Relaxed structures: WMoO6

Biaxial strain was applied to WMoO6 in the (001) plane. Positive strain is tensile. The atoms and the rest of the lattice relaxed, so that the only stress is the imposed one.

WMoO6 (P4cc), -0.75% biaxial strain in the (001) plane, relaxed in r2SCAN (VASP):
{"group": "P4cc", "cell": {"a": 5.159, "c": 8.065}, "sites": [["Mo", "2b", 0.5, 0.5, 0.2916], ["O", "2a", 0, 0, 0.4943], ["O", "2b", 0.5, 0.5, 0.0032], ["O", "8d", 0.1959, 0.3058, 0.7499], ["W", "2a", 0, 0, 0.2113]]}

WMoO6 (P4cc), -0.75% biaxial strain in the (001) plane, relaxed in PBEsol (VASP):
{"group": "P4cc", "cell": {"a": 5.174, "c": 7.953}, "sites": [["Mo", "2b", 0.5, 0.5, 0.289], ["O", "2a", 0, 0, 0.4925], ["O", "2b", 0.5, 0.5, 0.0048], ["O", "8d", 0.1971, 0.3049, 0.7498], ["W", "2a", 0, 0, 0.2144]]}

WMoO6 (P4cc), -1.5% biaxial strain in the (001) plane, relaxed in r2SCAN (VASP):
{"group": "P4cc", "cell": {"a": 5.12, "c": 8.102}, "sites": [["Mo", "2b", 0.5, 0.5, 0.2932], ["O", "2a", 0, 0, 0.4939], ["O", "2b", 0.5, 0.5, 0.0037], ["O", "8d", 0.1911, 0.3106, 0.7499], ["W", "2a", 0, 0, 0.2096]]}

WMoO6 (P4cc), -1.5% biaxial strain in the (001) plane, relaxed in PBEsol (VASP):
{"group": "P4cc", "cell": {"a": 5.135, "c": 7.976}, "sites": [["Mo", "2b", 0.5, 0.5, 0.2904], ["O", "2a", 0, 0, 0.492], ["O", "2b", 0.5, 0.5, 0.0054], ["O", "8d", 0.1914, 0.3107, 0.7498], ["W", "2a", 0, 0, 0.213]]}

WMoO6 (P4cc), -2.25% biaxial strain in the (001) plane, relaxed in r2SCAN (VASP):
{"group": "P4cc", "cell": {"a": 5.081, "c": 8.149}, "sites": [["Mo", "2b", 0.5, 0.5, 0.295], ["O", "2a", 0, 0, 0.4935], ["O", "2b", 0.5, 0.5, 0.0041], ["O", "8d", 0.1871, 0.3146, 0.7499], ["W", "2a", 0, 0, 0.2077]]}

WMoO6 (P4cc), -2.25% biaxial strain in the (001) plane, relaxed in PBEsol (VASP):
{"group": "P4cc", "cell": {"a": 5.095, "c": 8.008}, "sites": [["Mo", "2b", 0.5, 0.5, 0.292], ["O", "2a", 0, 0, 0.4914], ["O", "2b", 0.5, 0.5, 0.006], ["O", "8d", 0.1868, 0.3153, 0.7498], ["W", "2a", 0, 0, 0.2113]]}

WMoO6 (P4cc), -2.25% biaxial strain in the (001) plane, other dimensions held, relaxed in r2SCAN (VASP):
{"group": "P4cc", "cell": {"a": 5.081, "c": 8.037}, "sites": [["Mo", "2b", 0.5, 0.5, 0.2936], ["O", "2a", 0, 0, 0.4917], ["O", "2b", 0.5, 0.5, 0.0059], ["O", "8d", 0.1857, 0.3162, 0.7498], ["W", "2a", 0, 0, 0.2094]]}

WMoO6 (P4cc), -2.25% biaxial strain in the (001) plane, other dimensions held, relaxed in PBEsol (VASP):
{"group": "P4cc", "cell": {"a": 5.095, "c": 7.933}, "sites": [["Mo", "2b", 0.5, 0.5, 0.2909], ["O", "2a", 0, 0, 0.4903], ["O", "2b", 0.5, 0.5, 0.0072], ["O", "8d", 0.1857, 0.3165, 0.7498], ["W", "2a", 0, 0, 0.2126]]}
